Relaxed structures: AgZnBi

In AgZnBi, one Zn atom in 8 was replaced by Cu or Sb. All runs used one cell of 24 atoms, in which the atoms and the lattice relaxed.

AgZnBi (C2/m), relaxed in HSE06:
{"group": "C2/m", "cell": {"a": 8.178, "b": 4.673, "c": 7.989, "beta": 115.4}, "sites": [["Ag", "4i", 0.1686, 0, 0.3849], ["Bi", "4i", 0.2491, 0, 0.8277], ["Zn", "4i", 0.0255, 0.5, 0.6841]]}

Cu substituting for Zn in AgZnBi (C2/m), 1 in 8, relaxed in r2SCAN:
24
Lattice="4.5294 0 7.5227 3.4734 4.6039 -7.2545 -3.4734 4.6039 7.2545" pbc="T T T"
Ag 3.531 4.604 -4.468
Zn 5.345 4.604 -2.463
Zn 1.269 2.316 -2.338
Zn 1.269 6.892 -2.338
Bi 2.581 4.604 -1.203
Bi 1.484 2.271 1.36
Bi 1.484 6.937 1.36
Bi 5.44 4.604 1.494
Zn 2.723 4.604 2.54
Ag 0.044 4.604 2.836
Ag 4.029 2.29 3.016
Ag 4.029 6.917 3.016
Ag 0.477 2.292 4.536
Ag 0.477 6.916 4.536
Ag 4.458 4.604 4.736
Zn 1.777 4.604 5.053
Bi -0.929 4.604 6.105
Bi 3.046 2.269 6.192
Bi 3.046 6.938 6.192
Bi 1.932 4.604 8.745
Cu -0.716 4.604 9.647
Zn 3.248 2.311 9.9
Zn 3.248 6.897 9.9
Ag 1.061 4.604 11.921

Cu substituting for Zn in AgZnBi (C2/m), 1 in 8, relaxed in PBEsol:
24
Lattice="4.4671 0 7.0018 3.6689 4.5685 -6.8986 -3.6689 4.5685 6.8986" pbc="T T T"
Ag 3.657 4.569 -4.346
Zn 5.546 4.569 -2.507
Zn 1.35 2.305 -2.173
Zn 1.35 6.832 -2.173
Bi 2.738 4.569 -1.117
Bi 1.409 2.277 1.178
Bi 1.409 6.86 1.178
Bi 5.43 4.569 1.252
Zn 2.693 4.569 2.348
Ag -0.017 4.569 2.649
Ag 4.028 2.269 2.722
Ag 4.028 6.868 2.722
Ag 0.413 2.266 4.327
Ag 0.413 6.871 4.327
Ag 4.449 4.569 4.444
Zn 1.736 4.569 4.777
Bi 3.038 2.234 5.858
Bi -0.996 4.569 5.852
Bi 3.038 6.903 5.858
Bi 1.774 4.569 8.125
Cu -0.921 4.569 8.929
Zn 3.087 2.288 9.278
Zn 3.087 6.849 9.278
Ag 0.865 4.569 11.237

Cu substituting for Zn in AgZnBi (C2/m), 1 in 8, relaxed in HSE06:
24
Lattice="4.5687 0 7.3281 3.5507 4.6593 -7.0952 -3.5507 4.6593 7.0952" pbc="T T T"
Ag 3.555 4.659 -4.379
Zn 5.497 4.659 -2.423
Zn 1.329 2.35 -2.158
Zn 1.329 6.969 -2.158
Bi 2.705 4.659 -1.161
Bi 1.424 2.317 1.291
Bi 1.424 7.002 1.291
Bi 5.46 4.659 1.427
Zn 2.713 4.659 2.379
Ag -0.023 4.659 2.776
Ag 4.009 2.304 2.925
Ag 4.009 7.015 2.925
Ag 0.518 2.323 4.437
Ag 0.518 6.996 4.437
Ag 4.567 4.659 4.6
Zn 1.841 4.659 5.017
Bi -0.895 4.659 6.006
Bi 3.121 2.289 6.057
Bi 3.121 7.03 6.057
Bi 1.887 4.659 8.511
Cu -0.81 4.659 9.254
Zn 3.208 2.335 9.595
Zn 3.208 6.983 9.595
Ag 1.112 4.659 11.636

Sb substituting for Zn in AgZnBi (C2/m), 1 in 8, relaxed in r2SCAN:
24
Lattice="4.3968 0 7.5138 3.7423 4.6188 -7.4992 -3.7423 4.6188 7.4992" pbc="T T T"
Ag 3.524 4.619 -4.474
Zn 5.434 4.619 -2.56
Zn 1.371 2.321 -2.547
Zn 1.371 6.916 -2.547
Bi 2.586 4.619 -1.264
Bi 5.542 4.619 1.195
Bi 1.347 2.595 1.257
Bi 1.347 6.642 1.257
Zn 2.706 4.619 2.679
Ag 4.163 2.41 2.806
Ag 4.163 6.828 2.806
Ag -0.064 4.619 3.044
Ag 0.332 2.312 4.733
Ag 0.332 6.925 4.733
Ag 4.373 4.619 4.753
Zn 1.709 4.619 5.179
Bi -1.095 4.619 6.155
Bi 2.98 2.224 6.256
Bi 2.98 7.013 6.256
Bi 1.893 4.619 8.596
Sb -1.062 4.619 9.767
Zn 3.066 2.332 9.983
Zn 3.066 6.905 9.983
Ag 0.696 4.619 12.125

Sb substituting for Zn in AgZnBi (C2/m), 1 in 8, relaxed in PBEsol:
24
Lattice="4.3336 0 7.1958 3.8036 4.5975 -7.2492 -3.8036 4.5975 7.2492" pbc="T T T"
Ag 3.621 4.597 -4.408
Zn 1.408 2.306 -2.432
Zn 5.423 4.597 -2.4
Zn 1.408 6.889 -2.432
Bi 2.653 4.597 -1.192
Bi 1.302 2.537 1.117
Bi 5.467 4.597 1.078
Bi 1.302 6.658 1.117
Zn 2.664 4.597 2.505
Ag 4.114 2.384 2.641
Ag 4.114 6.811 2.641
Ag -0.076 4.597 2.848
Ag 0.298 2.312 4.549
Ag 4.362 4.597 4.531
Ag 0.298 6.883 4.549
Zn 1.672 4.597 4.938
Bi 2.962 2.249 6.038
Bi -1.115 4.597 6.016
Bi 2.962 6.946 6.038
Bi 1.797 4.597 8.232
Sb -1.144 4.597 9.463
Zn 2.961 2.309 9.584
Zn 2.961 6.886 9.584
Ag 0.59 4.597 11.746
